Crystal record: Ba2AsPBr2 (Pc)

This crystal was modelled from BaAsBr (Cc; itself made from BaSe2 by substitution) by making a 2 + 2 superlattice of As and P (010) planes (on the ordered crystal's own axes).

Structure relaxed by PBEsol in the program GPAW.

Computing times, on virtual CPUs of a shared server
Method | k-points | One run
PBEsol (GPAW) | 5×3×3 | 1.9 min on 2 CPUs
One run is the wall time to compute the 12-atom cell from scratch, at fixed geometry with those k-points, plus any analysis of its bands, orbitals and charges, which differs between methods.

The formation energy's elemental references include the Br2 molecule and orthorhombic P.

The crystal is monoclinic (Pc). Its primitive cell in fractional coordinates:
a, b, c = 4.863, 9.39, 9.557 Å; α, β, γ = 117.31°, 90°, 90°
P 0.372 0.0219 0.1488
P 0.628 0.5219 0.1488
As 0.8934 0.0293 0.6439
As 0.1066 0.5293 0.6439
Br 0.375 0.4763 0.855
Br 0.8806 0.4668 0.3468
Br 0.1194 0.9668 0.3468
Br 0.625 0.9763 0.855
Ba 0.3958 0.7518 0.4995
Ba 0.8674 0.7538 0.006
Ba 0.1326 0.2538 0.006
Ba 0.6042 0.2518 0.4995

Property | PBEsol
Band gap (eV) | 0.12
Formation energy (eV/atom) | −1.009
Volume per atom (Å³) | 32.32

The PBEsol gap is so narrow that the bands may be crossed or inverted. The machine-learned potential SevenNet-l3i5 has no result, as it relaxes the crystal to another structure.